Relaxed structures: SiGa

In SiGa, every Ga atom was replaced by Ti, Ge, In or Ta. Each began in the structure of SiGa, and the atoms and the lattice relaxed within its symmetry.

SiGa (I-4m2), unstable to distortion according to a learned potential, relaxed in PW91 (GPAW):
{"group": "I-4m2", "cell": {"a": 5.058, "c": 2.738}, "sites": [["Ga", "2a", 0, 0, 0], ["Si", "2c", 0, 0.5, 0.25]]}

SiGa (I-4m2), unstable to distortion according to a learned potential, relaxed in SCAN (GPAW):
{"group": "I-4m2", "cell": {"a": 4.991, "c": 2.689}, "sites": [["Ga", "2a", 0, 0, 0], ["Si", "2c", 0, 0.5, 0.25]]}

SiTi (I-4m2), unstable to distortion according to a learned potential, relaxed in PW91 (GPAW):
{"group": "I-4m2", "cell": {"a": 4.848, "c": 2.727}, "sites": [["Si", "2c", 0, 0.5, 0.25], ["Ti", "2a", 0, 0, 0]]}

SiGe (I-4m2), unstable to distortion according to a learned potential, relaxed in PW91 (GPAW):
{"group": "I-4m2", "cell": {"a": 5.034, "c": 2.746}, "sites": [["Ge", "2a", 0, 0, 0], ["Si", "2c", 0, 0.5, 0.25]]}

SiIn (I-4m2), unstable to distortion according to a learned potential, relaxed in PW91 (GPAW):
{"group": "I-4m2", "cell": {"a": 5.384, "c": 2.984}, "sites": [["In", "2a", 0, 0, 0], ["Si", "2c", 0, 0.5, 0.25]]}

SiTa (I-4m2), unstable to distortion according to a learned potential, relaxed in PW91 (GPAW):
{"group": "I-4m2", "cell": {"a": 4.885, "c": 2.849}, "sites": [["Si", "2c", 0, 0.5, 0.25], ["Ta", "2a", 0, 0, 0]]}

SiTa (I-4m2), unstable to distortion according to a learned potential, relaxed in SCAN (GPAW):
{"group": "I-4m2", "cell": {"a": 4.835, "c": 2.811}, "sites": [["Si", "2c", 0, 0.5, 0.25], ["Ta", "2a", 0, 0, 0]]}

SiTa (I-4m2), held on the lattice of SiGa, relaxed in PBE (VASP):
{"group": "I-4m2", "cell": {"a": 5.024, "c": 2.733}, "sites": [["Si", "2c", 0, 0.5, 0.25], ["Ta", "2a", 0, 0, 0]]}

SiTa (I-4m2), held on the lattice of SiGa, relaxed in PW91 (GPAW):
{"group": "I-4m2", "cell": {"a": 5.058, "c": 2.738}, "sites": [["Si", "2c", 0, 0.5, 0.25], ["Ta", "2a", 0, 0, 0]]}
